Relaxed structures: TiSn2PtS8

One point defect at a time was put into TiSn2PtS8: Pt interstitial; H interstitial. The perfect cell has 24 atoms. Its lattice was held, and the atoms relaxed.

TiSn2PtS8 (P2/m), relaxed in r2SCAN+D3(BJ)-ATM+SOC (our DFT code):
{"group": "P2/m", "cell": {"a": 6.234, "b": 3.571, "c": 11.543, "beta": 90.11}, "sites": [["Pt", "1a", 0, 0, 0], ["S", "2m", 0.3115, 0, 0.8788], ["S", "2m", 0.3248, 0, 0.3753], ["S", "2n", 0.1486, 0.5, 0.1131], ["S", "2n", 0.1516, 0.5, 0.6199], ["Sn", "1e", 0.5, 0.5, 0], ["Sn", "1h", 0.5, 0.5, 0.5], ["Ti", "1c", 0, 0, 0.5]]}

TiSn2PtS8 (P2/m), relaxed in LDA (SIESTA) (doubtful: it relaxed to a cell whose proportions differ from the given one's by over 8%):
{"group": "P2/m", "cell": {"a": 6.255, "b": 3.559, "c": 10.503, "beta": 90.03}, "sites": [["Pt", "1a", 0, 0, 0], ["S", "2m", 0.3086, 0, 0.1333], ["S", "2m", 0.314, 0, 0.6384], ["S", "2n", 0.1467, 0.5, 0.876], ["S", "2n", 0.1485, 0.5, 0.3695], ["Sn", "1e", 0.5, 0.5, 0], ["Sn", "1h", 0.5, 0.5, 0.5], ["Ti", "1c", 0, 0, 0.5]]}

A neutral Pt interstitial in TiSn2PtS8 (P2/m), 24-atom cell, relaxed in r2SCAN+D3(BJ) (our DFT code):
25
Lattice="0 7.1354 0 6.2288 3.5677 -0.0083 0.0101 -3.5677 -11.4279" pbc="T T T"
S 0.909 -1.855 -10.151
S 0.93 1.712 -10.166
S 4.293 -0.074 -10.073
S 4.293 3.499 -10.073
S 1.91 -0.078 -7.256
S 1.91 3.503 -7.256
S 5.315 1.712 -7.114
S 5.32 5.28 -7.062
Sn 3.031 1.712 -6.055
Sn 3.092 5.28 -6.013
Ti 6.084 3.468 -5.467
Ti 6.084 7.092 -5.467
S 1.059 1.712 -4.373
S 1.132 5.28 -4.387
S 4.319 3.942 -4.043
S 4.319 6.618 -4.043
Pt 4.44 1.712 -3.881
S 1.942 3.488 -1.436
S 1.942 7.072 -1.436
S 5.277 8.848 -1.372
S 5.31 5.28 -1.335
Pt 6.224 7.055 -0.051
Pt 6.224 10.64 -0.051
Sn 3.101 5.28 -0.037
Sn 3.091 8.848 -0.014

A neutral Pt interstitial in TiSn2PtS8 (P2/m), 24-atom cell, relaxed in rVV10 (our DFT code):
25
Lattice="0 7.2863 0 6.3894 3.6431 0.01 -0.0229 -3.6431 -11.1163" pbc="T T T"
Sn 3.144 5.392 -11.07
S 0.896 -1.894 -9.779
S 0.92 1.749 -9.804
S 4.378 -0.069 -9.698
S 4.378 3.567 -9.698
S 1.922 -0.067 -7.165
S 1.922 3.564 -7.165
S 5.451 1.749 -6.962
S 5.456 5.392 -6.928
Sn 3.09 1.749 -5.943
Sn 3.145 5.392 -5.94
Ti 6.231 3.546 -5.31
Ti 6.231 7.238 -5.31
S 1.139 5.392 -4.271
S 1.042 1.749 -4.241
S 4.421 4.018 -3.908
S 4.421 6.765 -3.908
Pt 4.541 1.749 -3.717
S 1.989 3.557 -1.412
S 1.989 7.226 -1.412
S 5.462 5.392 -1.297
S 5.418 9.035 -1.308
Pt 0 3.557 -0.002
Sn 3.182 5.392 -0.002
Pt 0 7.227 -0.002

A neutral Pt interstitial in TiSn2PtS8 (P2/m), 24-atom cell, relaxed in r2SCAN+D3(BJ)-ATM+SOC (our DFT code):
25
Lattice="0 7.141 0 6.2344 3.5705 -0.0074 0.0083 -3.5705 -11.5434" pbc="T T T"
S 0.906 -1.857 -10.275
S 0.926 1.714 -10.289
S 4.295 -0.075 -10.197
S 4.295 3.503 -10.197
S 1.911 -0.082 -7.304
S 1.911 3.51 -7.304
S 5.32 1.714 -7.167
S 5.321 5.284 -7.109
Sn 3.032 1.714 -6.113
Sn 3.096 5.284 -6.054
Ti 6.091 3.469 -5.515
Ti 6.091 7.099 -5.515
S 1.063 1.714 -4.424
S 1.132 5.284 -4.431
S 4.328 3.943 -4.082
S 4.328 6.626 -4.082
Pt 4.445 1.714 -3.941
S 1.941 3.492 -1.443
S 1.941 7.077 -1.443
S 5.28 8.855 -1.384
S 5.313 5.284 -1.344
Pt 6.228 7.062 -0.059
Pt 6.228 10.648 -0.059
Sn 3.103 5.284 -0.044
Sn 3.093 8.855 -0.025

A neutral Pt interstitial in TiSn2PtS8 (P2/m), 24-atom cell, relaxed in LDA (SIESTA) (doubtful: it relaxed to a cell whose proportions differ from the given one's by over 8%):
25
Lattice="0 7.1177 0 6.2548 3.5588 0.0007 -0.0052 -3.5588 -10.5027" pbc="T T T"
Pt 0.017 -0.087 -10.482
Pt 0.017 3.503 -10.482
Sn 3.11 5.267 -10.436
S 0.909 -1.851 -9.167
S 0.94 1.708 -9.194
S 4.327 -0.056 -9.092
S 4.327 3.472 -9.092
S 1.836 -0.058 -6.856
S 1.836 3.474 -6.856
S 5.342 1.708 -6.664
S 5.359 5.267 -6.644
Sn 3.071 5.267 -5.651
Sn 3.017 1.708 -5.614
Ti 6.094 3.473 -5.06
Ti 6.094 7.061 -5.06
S 1 1.708 -3.956
S 1.09 5.267 -4.004
S 4.303 3.944 -3.657
S 4.303 6.59 -3.657
Pt 4.509 1.708 -3.476
S 1.95 3.47 -1.389
S 1.95 7.064 -1.389
S 5.377 5.267 -1.279
S 5.335 8.826 -1.231
Sn 3.136 5.267 -0.01

A neutral H interstitial in TiSn2PtS8 (P2/m), 24-atom cell, relaxed in r2SCAN+D3(BJ) (our DFT code):
25
Lattice="0 7.1354 0 6.2288 3.5677 -0.0083 0.0101 -3.5677 -11.4279" pbc="T T T"
Sn 3.07 1.746 -11.365
Pt 6.188 3.524 -11.376
Pt 6.185 7.099 -11.371
Sn 3.064 5.31 -11.346
S 0.867 -1.82 -10.059
S 0.876 1.745 -10.059
S 4.245 -0.039 -9.966
S 4.249 3.525 -9.969
S 1.936 0.049 -7.252
S 5.263 1.752 -7.073
S 1.914 3.552 -7.141
S 5.183 5.264 -6.988
Ti 0.064 -0.044 -5.764
Sn 2.946 5.442 -5.804
Sn 3.108 1.798 -5.747
Ti 6.193 7.071 -5.619
S 0.995 1.743 -4.314
S 0.934 5.334 -4.291
S 4.188 7.112 -4.282
S 4.299 3.553 -4.219
H 4.488 2.693 -3.177
S 1.901 3.525 -1.335
S 5.249 5.312 -1.254
S 1.894 7.101 -1.331
S 5.244 8.884 -1.236

A neutral H interstitial in TiSn2PtS8 (P2/m), 24-atom cell, relaxed in rVV10 (our DFT code):
25
Lattice="0 7.2863 0 6.3894 3.6431 0.01 -0.0229 -3.6431 -11.1163" pbc="T T T"
Sn 3.126 1.774 -11.046
Pt 6.324 3.586 -11.035
Sn 3.119 5.411 -11.021
Pt 6.321 7.24 -11.04
S 0.86 -1.871 -9.726
S 0.869 1.778 -9.728
S 4.335 -0.049 -9.626
S 4.334 3.589 -9.625
S 1.926 0.088 -7.118
S 1.89 3.626 -7.021
S 5.382 1.808 -6.909
S 5.328 5.396 -6.826
Ti -0.001 -0.075 -5.656
Sn 2.985 5.574 -5.719
Sn 3.154 1.883 -5.576
Ti 6.343 7.201 -5.367
S 0.973 1.799 -4.138
S 0.931 5.462 -4.148
S 4.284 7.27 -4.119
S 4.412 3.661 -4.018
H 4.653 2.704 -3.054
S 1.954 3.59 -1.338
S 5.401 5.42 -1.251
S 1.947 7.242 -1.342
S 5.399 9.053 -1.221

A neutral H interstitial in TiSn2PtS8 (P2/m), 24-atom cell, relaxed in r2SCAN+D3(BJ)-ATM+SOC (our DFT code):
25
Lattice="0 7.141 0 6.2344 3.5705 -0.0074 0.0083 -3.5705 -11.5434" pbc="T T T"
Sn 3.07 1.748 -11.478
Pt 6.19 3.528 -11.489
Sn 3.065 5.315 -11.46
Pt 6.188 7.106 -11.483
S 0.866 -1.82 -10.171
S 0.874 1.747 -10.171
S 4.247 -0.038 -10.079
S 4.251 3.529 -10.082
S 1.938 0.051 -7.309
S 1.915 3.554 -7.197
S 5.267 1.754 -7.131
S 5.188 5.268 -7.044
Sn 2.947 5.448 -5.865
Ti 0.062 -0.049 -5.825
Sn 3.11 1.801 -5.802
Ti 6.2 7.072 -5.671
S 0.997 1.744 -4.368
S 4.305 3.555 -4.272
S 0.937 5.339 -4.348
S 4.191 7.117 -4.341
H 4.49 2.691 -3.234
S 1.9 3.529 -1.332
S 5.254 5.317 -1.251
S 1.893 7.107 -1.328
S 5.248 8.892 -1.235

A neutral H interstitial in TiSn2PtS8 (P2/m), 24-atom cell, relaxed in LDA (SIESTA) (doubtful: it relaxed to a cell whose proportions differ from the given one's by over 8%):
25
Lattice="0 7.1177 0 6.2548 3.5588 0.0007 -0.0052 -3.5588 -10.5027" pbc="T T T"
Sn 3.071 1.741 -10.452
Pt 6.205 3.505 -10.445
Sn 3.057 5.294 -10.411
Pt 6.197 7.083 -10.445
S 0.842 -1.82 -9.137
S 0.857 1.744 -9.144
S 4.268 -0.036 -9.043
S 4.27 3.51 -9.046
S 1.887 0.07 -6.798
S 1.849 3.542 -6.721
S 5.303 1.761 -6.597
S 5.227 5.266 -6.532
Sn 2.939 5.421 -5.369
Ti 0.033 -0.024 -5.288
Sn 3.113 1.82 -5.286
Ti 6.194 7.062 -5.154
S 0.945 1.756 -3.872
S 4.316 3.582 -3.764
S 0.887 5.312 -3.847
S 4.215 7.092 -3.819
H 4.654 2.569 -2.77
S 1.897 3.509 -1.336
S 5.288 5.302 -1.257
S 1.887 7.087 -1.338
S 5.278 8.859 -1.211
